Relaxed structures: Hf2Pd

Films of Hf2Pd with (100) faces were cut to different thicknesses. Each has the bulk's composition, and bare surfaces. The in-plane lattice was held at the bulk's, and all atoms relaxed.

The (100) surface of Hf2Pd (I4/mmm), 4.9 Å film, relaxed in PBEsol:
9
Lattice="10.6329 0 0 0 3.259 0 0 0 16.2618" pbc="T T F"
Pd 5.316 1.629 6.497
Hf 1.778 1.629 6.656
Hf 8.855 1.629 6.656
Pd 0 0 8.131
Hf 3.815 0 8.131
Hf 6.818 0 8.131
Hf 1.778 1.629 9.606
Hf 8.855 1.629 9.606
Pd 5.316 1.629 9.765

The (100) surface of Hf2Pd (I4/mmm), 6.5 Å film, relaxed in PBEsol:
12
Lattice="10.6329 0 0 0 3.259 0 0 0 17.8927" pbc="T T F"
Hf 1.987 1.629 6.564
Hf 8.646 1.629 6.564
Pd 5.316 1.629 6.755
Pd 0 0 7.407
Hf 3.771 0 8.315
Hf 6.862 0 8.315
Hf 1.545 1.629 9.577
Hf 9.088 1.629 9.577
Pd 5.316 1.629 10.486
Pd 0 0 11.138
Hf 3.33 0 11.329
Hf 7.303 0 11.329

The (100) surface of Hf2Pd (I4/mmm), 8.2 Å film, relaxed in PBEsol:
15
Lattice="10.6329 0 0 0 3.259 0 0 0 19.5236" pbc="T T F"
Hf 1.708 1.629 6.609
Pd 5.316 1.629 6.645
Hf 8.925 1.629 6.609
Pd 0 0 8.044
Hf 3.684 0 8.122
Hf 6.948 0 8.122
Hf 1.687 1.629 9.762
Pd 5.316 1.629 9.762
Hf 8.946 1.629 9.762
Hf 3.684 0 11.402
Hf 6.948 0 11.402
Pd 0 0 11.48
Hf 1.708 1.629 12.914
Pd 5.316 1.629 12.878
Hf 8.925 1.629 12.914

The (100) surface of Hf2Pd (I4/mmm), 9.8 Å film, relaxed in PBEsol:
18
Lattice="10.6329 0 0 0 3.259 0 0 0 21.1545" pbc="T T F"
Hf 1.732 1.629 6.61
Pd 5.316 1.629 6.621
Hf 8.901 1.629 6.61
Pd 0 0 8.044
Hf 3.721 0 8.126
Hf 6.912 0 8.126
Hf 1.716 1.629 9.737
Hf 8.917 1.629 9.737
Pd 5.316 1.629 9.899
Pd 0 0 11.255
Hf 3.601 0 11.417
Hf 7.032 0 11.417
Hf 1.595 1.629 13.029
Hf 9.038 1.629 13.029
Pd 5.316 1.629 13.111
Pd 0 0 14.534
Hf 3.584 0 14.544
Hf 7.048 0 14.544
